Relaxed structures from a DFT study of As on Ba's site in BaTiO3 (P4mm)

They can include metastable forms and reference structures, such as a clean host or a free molecule. Learned potentials proposed many of the starting structures, and made any amorphous part.

A periodic cell (AsBa11O36Ti12, charge +3), relaxed in r2SCAN:
60
Lattice="-3.972 -7.944 -4.1134 3.972 -7.944 4.1134 -7.944 3.972 4.1134" pbc="T T T"
Ti -5.845 -6.023 -2.221
O -1.952 -11.93 -1.99
O -3.965 -9.964 -2.006
O -5.98 -7.935 -2.007
O -7.951 -5.922 -1.988
O -3.951 -5.919 -2.024
O -1.94 -3.948 -2.009
Ba -3.976 -7.946 -0.085
Ba -0.034 -11.908 -0.009
Ba -7.926 -3.989 -0.008
Ba -4 -4.004 -0.028
Ba -0.033 -3.99 -0.013
O -2.037 -13.854 0.097
O -2.002 -9.912 0.129
O -9.883 -6.017 0.102
O -5.962 -5.981 0.121
O -1.997 -5.982 0.089
O -5.965 -1.971 0.11
O -2.026 -2.022 0.06
O -6.011 -9.979 0.264
Ti -1.959 -1.954 1.848
Ti -1.993 -9.955 1.946
Ti -2.07 -5.995 1.902
Ti -10.008 -5.882 1.896
Ti -6.032 -5.932 1.931
Ti -9.941 -2.073 1.895
Ti -5.982 -2.021 1.922
Ti 1.859 -10.072 2.016
Ti 1.835 -5.815 2.033
O -1.962 -11.877 2.106
O -3.984 -9.963 2.134
O 0.02 -9.878 2.104
Ti -5.822 -9.781 2.063
O -1.998 -7.938 2.127
O -7.922 -5.955 2.117
O -3.973 -5.98 2.083
O 0.009 -6 2.12
O -9.89 -3.974 2.093
O -5.962 -3.972 2.071
O -1.966 -3.979 2.069
O -7.927 -1.995 2.112
O -3.973 -1.961 2.069
O -5.993 0.01 2.137
O -6.001 -7.95 2.152
O -6.206 -11.917 2.379
O -7.941 -10.18 2.374
O 2.242 -7.938 2.356
Ba -3.953 -3.953 3.812
Ba -3.939 -7.905 4.11
Ba -0.003 -7.948 4.107
Ba -7.959 -3.971 4.072
Ba -0.035 -3.946 4.094
Ba -3.944 -0.039 4.094
O -5.893 -9.876 4.212
O -5.899 -5.891 4.319
O -5.904 -2.044 4.332
O -2.036 -5.896 4.359
Ti -1.826 -6.093 6.168
O -3.971 -5.704 6.471
As -3.972 -3.973 6.838

A periodic cell (AsBa11O36Ti12, charge +1), relaxed in r2SCAN:
60
Lattice="-3.972 -7.944 -4.1134 3.972 -7.944 4.1134 -7.944 3.972 4.1134" pbc="T T T"
Ti -5.859 -6.02 -2.193
O -1.933 -11.95 -1.989
O -3.952 -9.967 -1.973
O -5.979 -7.927 -1.972
O -1.938 -7.943 -1.975
O -7.968 -5.912 -1.993
O -3.947 -5.91 -1.979
Ba -3.969 -7.943 -0.053
Ba -7.958 -3.98 -0.015
Ba -3.981 -3.981 -0.008
O -2.013 -13.859 0.129
O -1.984 -9.928 0.139
O -9.89 -5.996 0.125
O -5.96 -5.971 0.138
O -1.976 -5.965 0.125
O -5.954 -1.974 0.128
O -2.01 -2.018 0.113
O -5.968 -9.944 0.176
Ti -10.002 -5.891 1.916
Ti -9.946 -2.054 1.92
Ti -1.959 -1.958 1.907
Ti -1.983 -9.957 1.965
Ti -5.893 -9.866 2
Ti -2.037 -5.976 1.956
Ti -6.02 -5.94 1.963
Ti -5.974 -2.008 1.961
O -1.96 -11.88 2.129
O -3.994 -9.971 2.122
O 0.04 -9.878 2.111
O -5.997 -7.977 2.131
O -1.988 -7.948 2.131
O -7.917 -5.958 2.124
O -3.953 -5.978 2.107
O 0.053 -6.013 2.119
O -5.948 -3.972 2.103
O -1.959 -3.982 2.109
O -7.922 -1.988 2.124
O -3.965 -1.966 2.105
O -9.869 0.043 2.116
O -5.994 0.033 2.124
Ba -3.956 -3.962 3.985
Ba -7.95 -7.969 4.099
Ba -3.953 -7.932 4.103
Ba 0.039 -7.949 4.101
Ba -7.946 -3.971 4.094
Ba -0.004 -3.968 4.092
Ba -7.952 0.02 4.1
Ba -3.967 -0.012 4.093
O -5.905 -9.888 4.241
O -5.925 -5.936 4.259
O -1.987 -5.936 4.273
O -5.926 -2.006 4.26
Ti -6.014 -6.036 6.095
Ti -1.893 -6.021 6.108
Ti -6.027 -1.91 6.097
O -3.967 -5.725 6.374
O -5.715 -3.969 6.382
O -2.203 -3.974 6.381
O -3.959 -2.216 6.38
As -3.977 -3.978 7.253

A periodic cell (AsBa11O36Ti12, charge +2, atomic moments summing to 0.8 μB), relaxed in r2SCAN:
60
Lattice="-3.972 -7.944 -4.1134 3.972 -7.944 4.1134 -7.944 3.972 4.1134" pbc="T T T"
Ti -5.849 -6.023 -2.202
O -1.936 -11.944 -1.99
O -3.95 -9.964 -1.985
O -5.974 -7.927 -1.986
O -1.939 -7.944 -1.995
O -7.961 -5.912 -1.989
O -3.944 -5.913 -1.997
Ba -3.968 -7.94 -0.061
Ba -0.019 -11.929 -0.013
Ba -7.939 -3.988 -0.009
Ba -3.985 -3.992 -0.008
Ba -0.024 -3.968 -0.012
O -2.021 -13.856 0.118
O -1.989 -9.92 0.142
O -9.884 -6.007 0.118
O -5.954 -5.975 0.136
O -1.982 -5.972 0.118
O -5.955 -1.973 0.124
O -2.016 -2.021 0.095
O -5.978 -9.955 0.219
Ti -2.05 -5.988 1.94
Ti -10.003 -5.886 1.909
Ti -9.941 -2.064 1.912
Ti -5.976 -2.016 1.947
Ti -1.962 -1.962 1.888
Ti -1.983 -9.959 1.962
Ti 1.9 -10.039 1.996
Ti -5.854 -9.824 2.031
Ti -6.022 -5.935 1.953
Ti 1.881 -5.851 2.005
O -1.953 -11.876 2.122
O -3.988 -9.972 2.133
O 0.038 -9.876 2.109
O -5.999 -7.968 2.145
O -1.989 -7.942 2.133
O -7.912 -5.956 2.124
O -3.958 -5.977 2.107
O 0.038 -6.01 2.121
O -5.948 -3.97 2.096
O -1.959 -3.976 2.101
O -7.918 -1.99 2.12
O -3.963 -1.962 2.097
O -9.869 0.036 2.111
O -5.994 0.026 2.131
O -6.197 -11.918 2.323
O -7.933 -10.181 2.319
Ba -3.95 -3.957 3.936
Ba 0.026 -7.951 4.105
Ba -3.942 -7.922 4.106
Ba -7.953 -3.97 4.084
Ba -0.012 -3.962 4.092
Ba -3.95 -0.02 4.093
O -5.895 -9.882 4.233
O -5.914 -5.92 4.285
O -2.003 -5.922 4.308
O -5.917 -2.018 4.29
Ti -1.858 -6.056 6.132
O -3.965 -5.707 6.419
O -5.698 -3.968 6.425
As -3.969 -3.977 7.089

A periodic cell (AsBa11O36Ti12, charge +1), relaxed in r2SCAN:
60
Lattice="-3.972 -7.944 -4.1134 3.972 -7.944 4.1134 -7.944 3.972 4.1134" pbc="T T T"
Ti -5.894 -6.049 -2.197
O -1.999 -11.932 -2.019
O -3.948 -9.939 -1.973
O -5.975 -7.906 -1.972
O -1.963 -7.932 -1.99
O -7.968 -5.96 -2.017
O -3.959 -5.918 -1.999
O -1.979 -3.971 -2.021
O -5.971 -9.935 0.022
Ba -4.004 -7.953 -0.013
Ba -0.047 -7.955 -0.032
Ba -7.974 -4.003 -0.036
Ba -4.01 -3.992 0.015
Ba -0.035 -4.007 -0.005
O -1.796 -1.791 0.03
O -2.008 -13.896 0.098
O -1.998 -9.931 0.114
O -9.939 -5.963 0.092
O -1.997 -5.966 0.119
O -5.961 -5.946 0.106
O -5.977 -1.986 0.12
Ti 1.82 -10.092 1.893
Ti -2.086 -9.995 1.949
Ti -6.04 -6.021 1.944
Ti -10.042 -5.893 1.906
Ti -10.02 -2.091 1.877
Ti -2.058 -6.023 1.953
Ti -6.049 -2.044 1.963
O -5.942 -11.876 2.07
O -1.984 -11.892 2.1
Ti -6.07 -10.023 2.068
O -7.919 -9.905 2.056
O -3.969 -9.92 2.095
O 0.015 -9.915 2.117
O -5.954 -7.918 2.098
O -1.983 -7.919 2.119
O -7.939 -5.952 2.092
O 0.041 -6.001 2.118
O -3.949 -5.937 2.109
O -5.958 -3.937 2.118
O -1.968 -3.913 2.064
O -7.956 -1.989 2.087
O -3.922 -1.964 2.059
O -6.009 0.043 2.128
Ti -2.022 -2.011 2.186
O 2.158 -7.977 2.3
As 3.401 -8.506 3.542
Ba -8.004 -7.987 4.039
Ba -3.978 -7.966 4.066
Ba -0.047 -7.964 4.113
Ba -4 -3.985 4.084
Ba -0.026 -3.991 4.101
Ba -3.999 -0.008 4.113
O -5.957 -9.919 4.164
O -5.964 -5.954 4.211
O -2.037 -5.95 4.267
O -5.972 -2.029 4.252
Ti -1.907 -5.994 6.115
Ti -6.016 -1.899 6.103
O -4.018 -5.779 6.411

A periodic cell (AsBa25O78Ti26, charge +3), relaxed in r2SCAN:
130
Lattice="11.9159 3.972 0 0 11.9159 -4.1134 3.972 0 12.3402" pbc="T T T"
Ti 1.921 10.008 -2.212
Ti 9.961 13.977 -2.214
Ti 5.927 9.917 -2.145
Ti 9.909 10.011 -2.146
O 0.02 5.947 -1.997
O 1.991 7.92 -2.009
O 5.978 7.912 -1.994
O 3.998 9.918 -2.008
O 7.98 9.902 -2.001
O 2.014 11.912 -2.017
O 5.98 11.903 -2.006
O 9.949 11.896 -2.011
O 7.961 13.903 -2.009
O 11.923 13.873 -2.015
Ba 3.977 11.91 -0.065
Ba 4.006 4.001 0.035
Ba 7.934 3.979 0.039
Ba 3.967 7.95 -0.027
Ba 7.927 7.968 0.012
Ba 11.919 7.963 0.03
Ba 7.967 11.925 -0.038
Ba 11.908 11.919 -0.02
O 2.045 2.035 0.093
O 5.969 1.984 0.115
O 1.995 5.965 0.114
O 5.966 5.969 0.127
O 9.89 6.009 0.098
O 1.973 9.93 0.094
O 5.971 9.927 0.104
O 9.934 9.933 0.118
O 9.944 13.914 0.128
Ti 1.959 1.956 1.901
Ti 9.991 5.928 1.904
Ti 1.972 9.9 1.905
Ti 5.972 9.911 1.926
Ti 9.94 13.892 1.949
Ti 5.966 1.981 1.957
Ti 2.004 5.933 1.954
Ti 5.992 5.957 1.97
Ti 9.943 9.914 1.957
O 3.985 1.978 2.103
O 1.989 3.986 2.103
O 5.966 3.98 2.109
O 9.916 3.975 2.101
O 3.97 5.977 2.119
O 7.941 5.963 2.115
O 11.924 5.988 2.1
O 1.987 7.975 2.12
O 5.965 7.97 2.131
O 9.938 7.96 2.11
O 3.976 9.936 2.082
O 7.936 9.94 2.124
O 11.919 9.943 2.109
O 5.973 11.935 2.086
O 9.928 11.937 2.12
O 11.93 13.915 2.128
Ba 3.974 11.916 3.832
Ba 3.977 3.954 4.055
Ba 7.964 3.974 4.075
Ba 11.91 3.974 4.051
Ba 3.98 7.934 4.06
Ba 7.986 7.924 4.066
Ba 11.919 7.944 4.073
Ba 7.966 11.909 4.062
Ba 11.921 11.897 4.057
O 1.977 1.989 4.212
O 5.976 1.992 4.21
O 5.959 5.959 4.245
O 9.947 5.96 4.245
O 9.941 9.944 4.246
O 13.914 9.93 4.253
O 5.907 9.995 4.34
O 9.939 13.905 4.263
O 13.966 13.968 4.359
Ti 5.979 1.965 6.025
Ti 13.893 5.928 6.021
Ti 5.975 5.882 6.075
Ti 9.941 5.948 6.07
Ti 13.956 9.844 6.083
Ti 10.025 9.927 6.082
Ti 9.939 13.895 6.089
O 3.98 2.006 6.195
O 7.936 2.005 6.239
O 5.963 3.976 6.236
O 9.939 3.993 6.238
O 13.896 3.99 6.196
O 3.974 5.952 6.239
O 7.937 5.978 6.229
O 11.935 5.979 6.241
O 13.908 7.948 6.238
O 5.918 7.963 6.237
O 9.93 7.974 6.232
Ti 6.116 9.784 6.152
O 7.935 9.989 6.236
O 11.93 9.951 6.231
O 9.957 11.939 6.242
O 13.959 11.938 6.242
Ti 13.775 13.752 6.164
O 11.94 13.948 6.243
O 3.98 10.189 6.478
O 5.705 11.909 6.493
As 3.984 11.91 6.874
Ba 3.978 3.965 8.198
Ba 7.961 3.984 8.184
Ba 11.913 3.979 8.178
Ba 3.975 7.939 8.247
Ba 7.978 7.919 8.237
Ba 11.905 7.945 8.204
O 6.01 9.88 8.322
O 9.942 9.915 8.349
O 13.914 9.918 8.348
Ba 7.969 11.909 8.26
Ba 11.894 11.886 8.258
O 13.86 13.854 8.318
O 5.962 5.948 8.354
O 9.94 5.944 8.369
O 5.908 1.922 8.47
O 13.971 5.889 8.467
Ti 9.855 5.946 10.207
Ti 5.913 6.046 10.196
Ti 6.101 2.132 10.28
O 7.954 5.928 10.345
Ti 13.765 6.096 10.28
O 7.939 1.935 10.356
O 5.919 3.939 10.358
O 9.922 3.946 10.362
O 11.945 5.893 10.359
O 13.964 7.911 10.355
O 3.986 1.716 10.602
O 14.177 3.97 10.615

A periodic cell (AsBa25O78Ti26, charge +1), relaxed in r2SCAN:
130
Lattice="11.9159 3.972 0 0 11.9159 -4.1134 3.972 0 12.3402" pbc="T T T"
Ti 1.905 9.933 -2.175
Ti 5.915 9.925 -2.139
Ti 9.908 9.993 -2.134
O 5.993 7.935 -1.985
O 1.999 7.958 -1.989
O 4.019 9.933 -1.993
O 7.985 9.936 -1.981
O 11.923 9.929 -1.982
O 2.031 11.925 -1.955
O 5.996 11.924 -1.984
O 9.957 11.936 -2.029
O 8.04 13.906 -2.04
O 11.942 13.885 -1.941
Ti 9.922 13.954 -1.919
Ba 3.958 3.962 -0.01
Ba 7.914 3.967 0.023
Ba 3.963 7.94 -0.019
Ba 7.935 7.947 0
Ba 11.925 7.913 -0.009
Ba 3.969 11.901 -0.011
Ba 7.935 11.91 0.007
Ba 11.942 11.893 0.012
O 2.01 1.999 0.111
O 5.968 1.978 0.12
O 1.994 5.957 0.135
O 5.962 5.953 0.136
O 9.918 5.964 0.129
O 1.995 9.932 0.15
O 5.964 9.928 0.143
O 9.933 9.938 0.126
O 9.938 13.906 0.056
Ti 1.891 1.889 1.91
Ti 9.962 5.899 1.936
Ti 5.886 1.976 1.968
Ti 2 5.891 1.975
Ti 5.976 5.95 1.977
Ti 1.997 9.872 1.974
Ti 5.954 9.916 1.98
Ti 9.934 9.876 1.966
Ti 9.929 13.882 2.035
O 4.01 1.98 2.112
O 1.99 3.982 2.12
O 5.977 3.965 2.13
O 3.971 5.961 2.137
O 7.944 5.958 2.125
O 5.961 7.944 2.134
O 1.985 7.963 2.141
O 9.932 7.96 2.119
O 3.976 9.934 2.136
O 7.943 9.936 2.134
O 11.912 9.935 2.127
O 5.96 11.921 2.134
O 9.929 11.953 2.109
O 11.904 13.914 2.122
O 9.927 3.989 2.181
O 11.921 5.99 2.154
Ba 3.967 3.939 4.09
Ba 7.928 3.984 4.134
Ba 11.933 3.972 4.119
Ba 3.99 7.917 4.094
Ba 7.958 7.936 4.101
Ba 11.922 7.929 4.104
Ba 3.975 11.908 4.097
Ba 7.936 11.908 4.097
Ba 11.889 11.868 4.068
O 5.972 1.981 4.248
O 9.934 13.896 4.214
O 13.908 13.907 4.24
O 1.988 1.982 4.275
O 5.954 5.961 4.258
O 9.934 5.965 4.27
O 5.921 9.922 4.286
O 9.931 9.93 4.258
O 13.903 9.923 4.263
Ti 13.759 13.752 6.04
Ti 5.942 1.969 6.093
Ti 5.962 5.942 6.102
Ti 13.896 5.889 6.1
Ti 9.931 5.956 6.097
Ti 13.936 9.84 6.1
Ti 6.059 9.918 6.127
Ti 9.993 9.925 6.101
Ti 9.834 13.89 6.093
O 3.983 1.991 6.249
O 7.958 1.996 6.227
O 5.954 3.985 6.24
O 9.93 3.974 6.24
O 3.959 5.961 6.245
O 7.931 5.976 6.246
O 7.928 9.928 6.249
O 11.91 9.944 6.25
O 5.991 11.926 6.213
O 9.941 11.922 6.239
O 11.949 13.919 6.247
O 13.902 3.99 6.258
O 11.921 5.966 6.257
O 5.908 7.971 6.253
O 9.931 7.954 6.254
O 13.9 7.963 6.264
O 13.921 11.938 6.257
O 3.946 10.108 6.435
As 15.345 15.337 7.675
Ba 3.983 3.961 8.229
Ba 7.915 3.961 8.227
Ba 11.892 3.981 8.215
Ba 7.944 7.928 8.241
Ba 11.907 7.939 8.237
Ba 7.901 11.906 8.226
Ba 3.984 7.917 8.252
O 5.971 9.911 8.348
Ba 11.898 11.916 8.256
O 14.112 14.105 8.297
O 5.961 1.981 8.371
O 9.938 5.948 8.369
O 13.905 5.917 8.402
O 5.955 5.958 8.361
O 9.946 9.938 8.354
O 13.902 9.933 8.363
Ti 5.858 1.91 10.233
Ti 5.934 5.923 10.213
Ti 9.9 5.942 10.208
Ti 13.879 6.054 10.238
O 3.992 2.008 10.331
O 7.984 1.987 10.347
O 5.972 3.997 10.36
O 9.946 3.961 10.351
O 11.963 5.906 10.37
O 7.97 5.959 10.355
O 13.911 7.925 10.361
O 14.088 3.946 10.553

A periodic cell (AsBa25O78Ti26, charge +2, atomic moments summing to 0.8 μB), relaxed in r2SCAN:
130
Lattice="11.9159 3.972 0 0 11.9159 -4.1134 3.972 0 12.3402" pbc="T T T"
Ti 5.922 9.927 -2.151
Ti 1.917 10.009 -2.208
Ti 9.909 10.005 -2.155
Ti 9.959 13.975 -2.214
O 0.019 5.943 -2.003
O 1.992 7.914 -2.008
O 5.978 7.91 -1.998
O 4.002 9.915 -2.005
O 7.982 9.898 -2.004
O 2.016 11.912 -1.999
O 5.98 11.901 -2.007
O 9.949 11.889 -2.01
O 7.958 13.9 -2.008
O 11.923 13.869 -2
Ba 3.993 3.988 0.014
Ba 7.95 3.972 0.008
Ba 3.963 7.945 -0.028
Ba 11.916 7.937 0.001
Ba 7.936 7.956 -0.006
Ba 3.981 11.91 -0.05
Ba 7.958 11.924 -0.037
Ba 11.913 11.914 -0.017
O 2.033 2.022 0.102
O 5.966 1.981 0.109
O 1.991 5.955 0.104
O 5.966 5.959 0.113
O 9.896 5.994 0.104
O 1.978 9.931 0.106
O 5.969 9.924 0.107
O 9.936 9.927 0.108
O 9.942 13.912 0.126
Ti 1.949 1.951 1.903
Ti 2 5.928 1.945
Ti 9.986 5.918 1.902
Ti 1.975 9.899 1.925
Ti 5.968 9.911 1.936
Ti 9.941 9.903 1.947
Ti 9.937 13.887 1.949
Ti 5.96 1.983 1.951
Ti 5.99 5.952 1.956
O 3.988 1.977 2.102
O 1.985 3.985 2.102
O 5.963 3.977 2.104
O 9.912 3.973 2.113
O 3.968 5.97 2.11
O 7.936 5.957 2.109
O 11.921 5.987 2.112
O 1.987 7.968 2.11
O 5.962 7.961 2.115
O 9.937 7.96 2.106
O 3.977 9.934 2.088
O 7.941 9.938 2.111
O 11.917 9.938 2.104
O 5.969 11.932 2.092
O 9.928 11.935 2.11
O 11.923 13.916 2.119
Ba 3.975 11.913 3.918
Ba 3.969 3.952 4.057
Ba 7.957 3.97 4.078
Ba 11.909 3.976 4.063
Ba 3.977 7.929 4.053
Ba 7.977 7.924 4.063
Ba 11.92 7.941 4.077
Ba 7.966 11.911 4.052
Ba 11.92 11.901 4.051
O 1.979 1.988 4.229
O 5.97 1.991 4.22
O 5.956 5.96 4.237
O 9.942 5.962 4.245
O 9.936 9.943 4.242
O 13.908 9.933 4.246
O 5.928 9.969 4.285
O 9.934 13.904 4.253
O 13.941 13.944 4.299
Ti 5.971 1.959 6.043
Ti 13.897 5.923 6.045
Ti 5.972 5.889 6.072
Ti 9.94 5.946 6.071
Ti 6.078 9.817 6.11
Ti 10.006 9.926 6.08
Ti 13.947 9.853 6.081
Ti 13.809 13.788 6.117
Ti 9.936 13.896 6.08
O 3.978 2.004 6.204
O 7.938 2.005 6.229
O 5.959 3.985 6.226
O 9.934 3.995 6.234
O 13.898 3.989 6.206
O 3.972 5.959 6.23
O 7.931 5.985 6.224
O 11.925 5.981 6.234
O 5.91 7.976 6.226
O 9.922 7.977 6.229
O 13.903 7.958 6.23
O 7.92 9.995 6.223
O 11.922 9.956 6.224
O 9.954 11.938 6.233
O 13.959 11.951 6.228
O 11.946 13.951 6.226
O 3.977 10.176 6.413
O 5.713 11.906 6.422
As 3.982 11.908 7.072
Ba 3.973 3.973 8.187
Ba 7.955 3.983 8.179
Ba 11.904 3.976 8.174
Ba 7.96 7.93 8.218
Ba 3.976 7.961 8.223
Ba 11.904 7.951 8.199
Ba 7.945 11.907 8.235
Ba 11.902 11.895 8.239
O 5.959 5.951 8.347
O 6.001 9.889 8.333
O 9.935 9.918 8.344
O 13.915 9.924 8.338
O 13.866 13.863 8.326
O 5.929 1.944 8.41
O 9.935 5.95 8.36
O 13.944 5.913 8.405
Ti 6.062 2.091 10.234
Ti 5.91 6.04 10.19
Ti 9.86 5.95 10.199
Ti 13.798 6.058 10.231
O 7.928 1.929 10.341
O 5.914 3.919 10.342
O 7.954 5.927 10.339
O 11.954 5.887 10.341
O 13.966 7.894 10.34
O 9.916 3.944 10.352
O 3.984 1.725 10.532
O 14.165 3.967 10.539

A periodic cell (AsBa11O36Ti12, charge +3), relaxed in HSE06:
60
Lattice="-3.972 -7.944 -4.1134 3.972 -7.944 4.1134 -7.944 3.972 4.1134" pbc="T T T"
Ti -5.839 -6.043 -2.24
O -1.95 -11.941 -1.981
O -3.96 -9.96 -2.011
O -5.977 -7.933 -2.01
O -7.962 -5.921 -1.978
O -3.954 -5.924 -2.024
O -1.938 -3.934 -2.004
Ba -3.974 -7.948 -0.103
Ba -0.036 -11.909 -0.008
Ba -7.924 -3.992 -0.017
Ba -4.007 -4.008 -0.043
Ba -0.035 -3.993 -0.018
O -2.044 -13.843 0.125
O -9.878 -6.027 0.126
O -5.967 -5.986 0.141
O -1.997 -5.986 0.104
O -5.969 -1.965 0.133
O -2.039 -2.032 0.078
O -2.003 -9.913 0.15
O -6.01 -9.977 0.295
Ti -1.97 -1.964 1.823
Ti -1.992 -9.967 1.928
Ti -2.075 -6.011 1.882
Ti -10.029 -5.882 1.873
Ti -6.049 -5.932 1.914
Ti -9.942 -2.08 1.876
Ti -5.993 -2.021 1.903
Ti 1.849 -10.078 1.999
Ti 1.824 -5.809 2.016
O -1.963 -11.857 2.112
O -3.988 -9.96 2.14
O 0.025 -9.874 2.106
Ti -5.811 -9.771 2.052
O -1.994 -7.926 2.132
O -7.904 -5.955 2.124
O -3.957 -5.973 2.084
O 0.018 -5.996 2.122
O -9.889 -3.974 2.086
O -5.957 -3.969 2.068
O -1.966 -3.971 2.07
O -7.917 -1.996 2.119
O -3.968 -1.961 2.075
O -5.993 0.016 2.138
O -5.997 -7.957 2.158
O -6.229 -11.918 2.407
O -7.938 -10.199 2.398
O 2.261 -7.934 2.382
Ba -3.947 -3.95 3.773
Ba -3.936 -7.894 4.099
Ba 0 -7.946 4.095
Ba -7.955 -3.973 4.062
Ba -0.046 -3.949 4.077
Ba -3.947 -0.048 4.078
O -5.882 -9.87 4.239
O -5.893 -5.888 4.342
O -2.036 -5.894 4.386
O -5.901 -2.045 4.358
Ti -1.818 -6.102 6.155
O -3.973 -5.681 6.496
As -3.974 -3.97 6.77

A periodic cell (AsBa11O36Ti12, charge +2, net moment 1 μB), relaxed in HSE06:
60
Lattice="-3.972 -7.944 -4.1134 3.972 -7.944 4.1134 -7.944 3.972 4.1134" pbc="T T T"
Ti -5.841 -6.035 -2.212
O -1.931 -11.955 -1.981
O -3.944 -9.964 -1.985
O -5.976 -7.922 -1.985
O -1.938 -7.944 -1.997
O -7.975 -5.91 -1.982
O -3.945 -5.915 -1.994
Ba -3.968 -7.941 -0.078
Ba -0.019 -11.93 -0.017
Ba -7.939 -3.989 -0.023
Ba -3.988 -3.995 -0.021
Ba -0.026 -3.971 -0.019
O -9.882 -6.012 0.147
O -1.984 -5.975 0.141
O -2.024 -2.026 0.124
O -2.023 -13.853 0.153
O -5.974 -9.951 0.239
O -1.988 -9.92 0.166
O -5.958 -5.976 0.163
O -5.957 -1.971 0.153
Ti -1.983 -9.966 1.945
Ti -2.06 -5.995 1.924
Ti -10.016 -5.883 1.894
Ti -6.037 -5.931 1.942
Ti -9.944 -2.073 1.897
Ti -5.987 -2.019 1.933
Ti -1.97 -1.969 1.874
Ti 1.889 -10.047 1.978
Ti -5.843 -9.814 2.012
Ti 1.875 -5.843 1.985
O -1.951 -11.86 2.131
O -3.992 -9.972 2.136
O 0.043 -9.868 2.115
O -5.997 -7.977 2.148
O -1.989 -7.937 2.137
O -7.897 -5.954 2.134
O -3.945 -5.976 2.11
O 0.054 -6.012 2.125
O -5.945 -3.968 2.096
O -1.956 -3.974 2.104
O -7.913 -1.992 2.129
O -3.96 -1.961 2.104
O -9.866 0.049 2.118
O -5.999 0.035 2.134
O -6.202 -11.917 2.325
O -7.927 -10.185 2.322
Ba -3.947 -3.955 3.897
Ba 0.022 -7.951 4.094
Ba -3.942 -7.926 4.09
Ba -7.956 -3.969 4.069
Ba -0.012 -3.963 4.075
Ba -3.955 -0.017 4.074
O -5.89 -9.882 4.263
O -5.912 -5.919 4.306
O -2.002 -5.923 4.329
O -5.915 -2.018 4.311
Ti -1.852 -6.066 6.115
O -3.968 -5.7 6.425
O -5.69 -3.966 6.429
As -3.966 -3.974 7.031

A periodic cell (AsBa11O36Ti12, charge +1), relaxed in HSE06:
60
Lattice="-3.972 -7.944 -4.1134 3.972 -7.944 4.1134 -7.944 3.972 4.1134" pbc="T T T"
Ti -5.887 -6.063 -2.214
O -3.923 -9.938 -1.96
O -5.972 -7.882 -1.956
O -1.956 -7.922 -2.002
O -7.989 -5.953 -2.008
O -3.956 -5.912 -1.998
O -1.984 -3.967 -2.024
Ba -7.969 -4.005 -0.062
O -5.964 -9.93 0.008
Ba -4.006 -7.96 -0.017
Ba -0.058 -7.958 -0.047
Ba -4.024 -4.007 0.017
Ba -0.052 -4.011 -0.021
O -1.794 -1.793 0.044
O -2.007 -13.884 0.122
O -1.989 -9.93 0.14
O -9.93 -5.969 0.118
O -5.961 -5.941 0.141
O -5.973 -1.981 0.14
O -1.996 -5.967 0.152
Ti -10.04 -2.098 1.833
Ti 1.815 -10.106 1.901
Ti -2.09 -10.011 1.937
Ti -6.052 -6.031 1.947
Ti -2.071 -6.047 1.947
Ti -10.057 -5.888 1.894
Ti -6.083 -2.054 1.938
Ti -6.086 -10.044 2.018
O -7.894 -9.893 2.044
O -5.932 -11.854 2.055
O -1.982 -11.884 2.111
O -3.944 -9.914 2.094
O 0.03 -9.92 2.127
O -5.949 -7.899 2.096
O -1.98 -7.909 2.129
O 0.051 -5.993 2.13
O -7.922 -5.946 2.094
O -3.93 -5.932 2.121
O 1.982 -4.004 2.093
O -5.956 -3.913 2.121
O -1.957 -3.888 2.074
O -7.95 -1.99 2.082
O -3.893 -1.956 2.064
O -6.008 0.05 2.136
Ti -2.045 -2.028 2.185
O 2.161 -7.971 2.309
As 3.394 -8.517 3.54
Ba -8.015 -7.983 4.023
Ba -3.986 -7.972 4.045
Ba -0.042 -7.967 4.109
Ba -4.022 -4 4.075
Ba -0.017 -3.993 4.099
Ba -4.003 -0.011 4.096
O -5.957 -9.917 4.161
O -5.972 -5.956 4.242
O -2.037 -5.947 4.295
O -5.977 -2.028 4.272
Ti -1.895 -6.019 6.098
Ti -6.041 -1.889 6.077
O -4.014 -5.783 6.419

A periodic cell (AsBa11O36Ti12, charge +3), relaxed in DD-RSH-CAM:
60
Lattice="-3.972 -7.944 -4.1134 3.972 -7.944 4.1134 -7.944 3.972 4.1134" pbc="T T T"
Ti -5.849 -6.046 -2.246
O -1.952 -11.938 -1.978
O -3.956 -9.956 -2.029
O -5.978 -7.934 -2.029
O -7.968 -5.93 -1.972
O -3.963 -5.927 -2.038
O -1.945 -3.933 -2.004
Ba -3.981 -7.95 -0.114
Ba -0.04 -11.906 -0.013
Ba -7.92 -3.995 -0.016
Ba -4.013 -4.015 -0.048
Ba -0.033 -3.999 -0.021
O -2.052 -13.843 0.127
O -9.875 -6.035 0.126
O -5.963 -5.992 0.149
O -1.992 -5.99 0.101
O -5.97 -1.963 0.137
O -2.042 -2.033 0.066
O -2.008 -9.909 0.163
O -6.007 -9.976 0.33
Ti -1.972 -1.965 1.803
Ti -1.996 -9.967 1.933
Ti -2.062 -6.013 1.87
Ti -10.027 -5.884 1.866
Ti -6.04 -5.937 1.911
Ti -9.952 -2.083 1.873
Ti -5.999 -2.021 1.896
Ti 1.842 -10.079 2.007
Ti 1.827 -5.804 2.026
O -1.964 -11.852 2.108
O -3.986 -9.951 2.149
O 0.02 -9.877 2.104
Ti -5.806 -9.769 2.076
O -1.993 -7.913 2.121
O -7.89 -5.956 2.118
O -3.939 -5.968 2.081
O 0.024 -5.991 2.119
O -9.892 -3.976 2.075
O -5.95 -3.969 2.065
O -1.965 -3.959 2.06
O -7.917 -1.996 2.113
O -3.96 -1.964 2.07
O -5.992 0.011 2.14
O -5.988 -7.954 2.165
O -6.24 -11.92 2.415
O -7.935 -10.21 2.403
O 2.272 -7.931 2.382
Ba -3.942 -3.949 3.766
Ba -7.95 -3.979 4.048
Ba -3.935 -7.884 4.1
Ba -0.015 -7.945 4.09
Ba -0.054 -3.947 4.076
Ba -3.94 -0.056 4.077
O -5.882 -9.867 4.243
O -5.896 -5.887 4.36
O -2.037 -5.893 4.416
O -5.9 -2.044 4.38
Ti -1.82 -6.106 6.17
O -3.98 -5.67 6.496
As -3.973 -3.97 6.764
